Relaxed structures: Co3CuAl4

In Co3CuAl4, one Al atom in 16 (13-fold site) was replaced by Ga, Ge or Cd. All runs used one cell of 32 atoms, in which the atoms and the lattice relaxed.

Co3CuAl4 (P4/mmm), relaxed in r2SCAN+SOC:
{"group": "P4/mmm", "cell": {"a": 2.822, "c": 11.702}, "sites": [["Al", "2h", 0.5, 0.5, 0.1216], ["Al", "2h", 0.5, 0.5, 0.364], ["Co", "1a", 0, 0, 0], ["Co", "2g", 0, 0, 0.2434], ["Cu", "1b", 0, 0, 0.5]]}

Ga substituting for Al (13-fold site) in Co3CuAl4 (P4/mmm), 1 in 16, relaxed in r2SCAN:
{"group": "I4mm", "cell": {"a": 5.644, "c": 23.43}, "sites": [["Al", "2a", 0, 0, 0.0682], ["Al", "2a", 0, 0, 0.1892], ["Al", "2a", 0, 0, 0.3102], ["Al", "2a", 0, 0, 0.5685], ["Al", "2a", 0, 0, 0.6892], ["Al", "2a", 0, 0, 0.8109], ["Al", "2a", 0, 0, 0.9316], ["Al", "4b", 0, 0.5, 0.0681], ["Al", "4b", 0, 0.5, 0.1892], ["Al", "4b", 0, 0.5, 0.3107], ["Al", "4b", 0, 0.5, 0.4318], ["Co", "8c", 0.2496, 0.2496, 0.3715], ["Co", "8c", 0.2498, 0.2498, 0.7499], ["Co", "8c", 0.25, 0.25, 0.6283], ["Cu", "8c", 0.2486, 0.2486, 0.0003], ["Ga", "2a", 0, 0, 0.4329]]}

Ga substituting for Al (13-fold site) in Co3CuAl4 (P4/mmm), 1 in 16, relaxed in PBEsol:
{"group": "I4mm", "cell": {"a": 5.642, "c": 23.417}, "sites": [["Al", "2a", 0, 0, 0.0683], ["Al", "2a", 0, 0, 0.1892], ["Al", "2a", 0, 0, 0.3102], ["Al", "2a", 0, 0, 0.5686], ["Al", "2a", 0, 0, 0.6892], ["Al", "2a", 0, 0, 0.811], ["Al", "2a", 0, 0, 0.9314], ["Al", "4b", 0, 0.5, 0.0682], ["Al", "4b", 0, 0.5, 0.1891], ["Al", "4b", 0, 0.5, 0.3107], ["Al", "4b", 0, 0.5, 0.4318], ["Co", "8c", 0.2494, 0.2494, 0.3717], ["Co", "8c", 0.2498, 0.2498, 0.7499], ["Co", "8c", 0.25, 0.25, 0.1281], ["Cu", "8c", 0.2487, 0.2487, 0.0002], ["Ga", "2a", 0, 0, 0.4328]]}

Ge substituting for Al (13-fold site) in Co3CuAl4 (P4/mmm), 1 in 16, spin-polarized, relaxed in r2SCAN (doubtful: the cells may be in different spin or electronic states, so their differences needn't come from the stated change):
{"group": "I4mm", "cell": {"a": 5.717, "c": 23.074}, "sites": [["Al", "2a", 0, 0, 0.0686], ["Al", "2a", 0, 0, 0.1888], ["Al", "2a", 0, 0, 0.3091], ["Al", "2a", 0, 0, 0.5694], ["Al", "2a", 0, 0, 0.6891], ["Al", "2a", 0, 0, 0.8111], ["Al", "2a", 0, 0, 0.9313], ["Al", "4b", 0, 0.5, 0.0684], ["Al", "4b", 0, 0.5, 0.1889], ["Al", "4b", 0, 0.5, 0.3107], ["Al", "4b", 0, 0.5, 0.4319], ["Co", "8c", 0.2476, 0.2476, 0.3725], ["Co", "8c", 0.2496, 0.2496, 0.7498], ["Co", "8c", 0.25, 0.25, 0.6276], ["Cu", "8c", 0.2491, 0.2491, 0.0004], ["Ge", "2a", 0, 0, 0.4312]]}

Ge substituting for Al (13-fold site) in Co3CuAl4 (P4/mmm), 1 in 16, spin-polarized, relaxed in PBEsol:
{"group": "I4mm", "cell": {"a": 5.653, "c": 23.366}, "sites": [["Al", "2a", 0, 0, 0.0683], ["Al", "2a", 0, 0, 0.189], ["Al", "2a", 0, 0, 0.3091], ["Al", "2a", 0, 0, 0.5693], ["Al", "2a", 0, 0, 0.6892], ["Al", "2a", 0, 0, 0.8112], ["Al", "2a", 0, 0, 0.9314], ["Al", "4b", 0, 0.5, 0.0682], ["Al", "4b", 0, 0.5, 0.1891], ["Al", "4b", 0, 0.5, 0.3107], ["Al", "4b", 0, 0.5, 0.4319], ["Co", "8c", 0.2474, 0.2474, 0.3723], ["Co", "8c", 0.2494, 0.2494, 0.7499], ["Co", "8c", 0.2499, 0.2499, 0.1279], ["Cu", "8c", 0.2491, 0.2491, 0.0003], ["Ge", "2a", 0, 0, 0.4311]]}

Cd substituting for Al (13-fold site) in Co3CuAl4 (P4/mmm), 1 in 16, relaxed in r2SCAN:
{"group": "I4mm", "cell": {"a": 5.659, "c": 23.686}, "sites": [["Al", "2a", 0, 0, 0.0723], ["Al", "2a", 0, 0, 0.1893], ["Al", "2a", 0, 0, 0.3099], ["Al", "2a", 0, 0, 0.5683], ["Al", "2a", 0, 0, 0.6893], ["Al", "2a", 0, 0, 0.809], ["Al", "2a", 0, 0, 0.9291], ["Al", "4b", 0, 0.5, 0.0695], ["Al", "4b", 0, 0.5, 0.1891], ["Al", "4b", 0, 0.5, 0.3093], ["Al", "4b", 0, 0.5, 0.4302], ["Cd", "2a", 0, 0, 0.439], ["Co", "8c", 0.2466, 0.2466, 0.8682], ["Co", "8c", 0.2487, 0.2487, 0.629], ["Co", "8c", 0.2497, 0.2497, 0.2488], ["Cu", "8c", 0.2352, 0.2352, 0.0034]]}

Cd substituting for Al (13-fold site) in Co3CuAl4 (P4/mmm), 1 in 16, relaxed in PBEsol:
{"group": "I4mm", "cell": {"a": 5.656, "c": 23.659}, "sites": [["Al", "2a", 0, 0, 0.0725], ["Al", "2a", 0, 0, 0.1893], ["Al", "2a", 0, 0, 0.31], ["Al", "2a", 0, 0, 0.5682], ["Al", "2a", 0, 0, 0.6893], ["Al", "2a", 0, 0, 0.8091], ["Al", "2a", 0, 0, 0.9288], ["Al", "4b", 0, 0.5, 0.0695], ["Al", "4b", 0, 0.5, 0.1891], ["Al", "4b", 0, 0.5, 0.3093], ["Al", "4b", 0, 0.5, 0.4301], ["Cd", "2a", 0, 0, 0.4391], ["Co", "8c", 0.247, 0.247, 0.8685], ["Co", "8c", 0.2484, 0.2484, 0.6288], ["Co", "8c", 0.2496, 0.2496, 0.2489], ["Cu", "8c", 0.2346, 0.2346, 0.0032]]}

Cd substituting for Al (13-fold site) in Co3CuAl4 (P4/mmm), 1 in 16, relaxed in r2SCAN+SOC:
{"group": "I4mm", "cell": {"a": 5.66, "c": 23.686}, "sites": [["Al", "2a", 0, 0, 0.0723], ["Al", "2a", 0, 0, 0.1893], ["Al", "2a", 0, 0, 0.3099], ["Al", "2a", 0, 0, 0.5684], ["Al", "2a", 0, 0, 0.6893], ["Al", "2a", 0, 0, 0.809], ["Al", "2a", 0, 0, 0.929], ["Al", "4b", 0, 0.5, 0.0695], ["Al", "4b", 0, 0.5, 0.1891], ["Al", "4b", 0, 0.5, 0.3093], ["Al", "4b", 0, 0.5, 0.4302], ["Cd", "2a", 0, 0, 0.439], ["Co", "8c", 0.2466, 0.2466, 0.8682], ["Co", "8c", 0.2487, 0.2487, 0.629], ["Co", "8c", 0.2497, 0.2497, 0.2488], ["Cu", "8c", 0.2353, 0.2353, 0.0034]]}
